Monoclinic Gd2Ag2Ge3 from first principles

The starting structure is that of Li2Sm2Ge3 (Cmcm), with Sm replaced by Gd, and Li replaced by Ag.

Method
VASP relaxed the atoms and the lattice in PBE+U, with PBE PAW potentials (Ge_d, Ag, Gd), a 520 eV cutoff, Gaussian smearing of 0.1 eV, U = 6 eV on Gd f and 4×3×3 k-points along the computed cell's own vectors. The spins are collinear and spin–orbit coupling is left out, so no moment has an orbital part. An atom's moment is the part within a sphere round it, so the atoms' moments needn't add up to the cell's. In a test, a search of spin orders like the one below ended with antiparallel spins for three in four known antiferromagnets, and with parallel ones for seven in eight ferromagnets.

Computing times, on virtual CPUs of a shared Intel Xeon server
Method | k-points | Work | Runs | Total CPU time
PBE+U (VASP) | 4×3×3 | 1 cell of 28 atoms, relaxed | 9 | 71 h
A total includes any relaxation, mostly from another method's geometry, and further runs for band edges, spin states, other properties or references, whose cells and meshes can differ.

The relaxed crystal lies within 0.1 Å of the higher symmetry Cmcm. In a test of crystals so near a higher symmetry, about one in twenty had stopped over 1 meV per atom short of its minimum. The PBE+U formation energy is against the pure elements, each relaxed by the same method, and has no fitted corrections. In a test on known compounds, such values lay typically 0.05 eV per atom from measured enthalpies, and over 0.18 in one case of ten. It doesn't show whether the crystal is stable against other compounds.

Structure
The crystal is monoclinic (P21/m). Its 28-atom cell in POSCAR format:
Gd2Ag2Ge3
1.0
0 0 -7.1744
-8.7829 -0.0054 0
-2.19 9.3883 0
Ge Ag Gd
12 8 8
Direct
0.069 0.9698 0.1209
0.931 0.5302 0.8791
0.431 0.9698 0.1209
0.569 0.5302 0.8791
0.25 0.8608 0.5558
0.75 0.6392 0.4442
0.069 0.4698 0.1209
0.931 0.0302 0.8791
0.431 0.4698 0.1209
0.569 0.0302 0.8791
0.25 0.3608 0.5558
0.75 0.1392 0.4442
0.5537 0.9049 0.3815
0.4463 0.5951 0.6185
0.9463 0.9049 0.3815
0.0537 0.5951 0.6185
0.5537 0.4049 0.3815
0.4463 0.0951 0.6185
0.9463 0.4049 0.3815
0.0537 0.0951 0.6185
0.25 0.7761 0.8956
0.75 0.7239 0.1044
0.25 0.6739 0.3049
0.75 0.8261 0.6951
0.25 0.2761 0.8956
0.75 0.2239 0.1044
0.25 0.1739 0.3049
0.75 0.3261 0.6951

Spin moments in μB, in the same order of atoms:
PBE+U: 0.00 0.00 0.00 0.00 0.00 0.00 0.00 0.00 0.00 0.00 0.00 0.00 0.00 0.00 0.00 0.00 0.00 0.00 0.00 0.00 6.94 6.94 −6.93 −6.93 −6.94 −6.94 6.93 6.93

Results
Net spin moment of the 28-atom cell: PBE+U gives 0.00 μB
Formation energy: PBE+U gives −0.522 eV/atom
Volume: PBE+U gives 21.13 Å³ per atom

In PBE+U the state given has antiparallel spins that cancel, and no gap or one of under 0.1 eV. Its spins started with sizes of 7 μB on Gd. The cell was doubled to hold this order. The crystal was first relaxed from a start with parallel spins, and two other patterns of signs were then tried at that geometry. The lower lay 10 meV per atom of Gd below the first state, so it was relaxed in its turn and is the one given. The first had parallel spins, with a net moment of 56.89 μB for this cell. An order that wasn't tried may lie lower. The relaxation kept the symmetry of the atoms and their starting spins. Any distortions of under 0.02 Å were then averaged out. The crystal started in the space group Cmcm and ended in P21/m. That change may belong to this one state at 0 K, and need not be seen in a sample.